Crystal record: BaPbSn2O6 (Fm-3m)

BaPbSn2O6 was built from BaSnO3 (Pm-3m) by replacing 50% of the Ba by Pb in an ordered pattern.

We optimised the atoms and lattice with plane-wave PBEsol in VASP, keeping the symmetry. We then ran the hybrid HSE06@PBE (GPAW) on the result. For comparison we relaxed it with the machine-learned potential MACE-MPA-0.

Computing times, on virtual CPUs of a shared server
Method | k-points | One run
PBEsol (VASP) | 6×6×6 | not given
LAK (VASP) | 6×6×6 | not given
HSE06@PBE (GPAW) | 3×3×3 | 1.6 min on 4 CPUs
MACE-MPA-0 | n/a | under 1 s on 1 CPU
One run is the wall time to compute the 10-atom cell from scratch, at fixed geometry with those k-points, plus any analysis of its bands, orbitals and charges, which differs between methods.

A machine-learned potential finds that this structure, once disturbed, distorts and gains at least 15 meV per atom. Spin-orbit coupling is left out of the properties listed below, though the crystal holds Pb.

data_BaPbSn2O6
_symmetry_space_group_name_H-M 'Fm-3m'
_symmetry_Int_Tables_number 225
_cell_length_a 8.211
_cell_length_b 8.211
_cell_length_c 8.211
_cell_angle_alpha 90
_cell_angle_beta 90
_cell_angle_gamma 90
loop_
_atom_site_label
_atom_site_fract_x
_atom_site_fract_y
_atom_site_fract_z
O1 0 0.25 0.25
Sn1 0.25 0.25 0.25
Pb1 0 0 0
Ba1 0 0 0.5

Property | Method and value
Band gap (eV) | PBEsol gives 1.05, HSE06@PBE gives 2.88
Formation energy (eV/atom) | PBEsol gives −1.885, MACE-MPA-0 gives −1.924
Volume per atom (Å³) | PBEsol gives 13.84, MACE-MPA-0 gives 14.30
Bulk modulus (GPa) | PBEsol gives 157, MACE-MPA-0 gives 127
Harmonic-mean electron mass (m_e) | PBEsol gives 0.201

In PBEsol the gap is direct in this ordered cell; the valence edge is mainly O p; the conduction edge is mainly Sn s and O s. In GPAW, PBEsol gives a band gap of 1.19 eV.

At 0 K, PBEsol finds it unstable, with imaginary vibration at the zone centre (down to 144i cm⁻¹).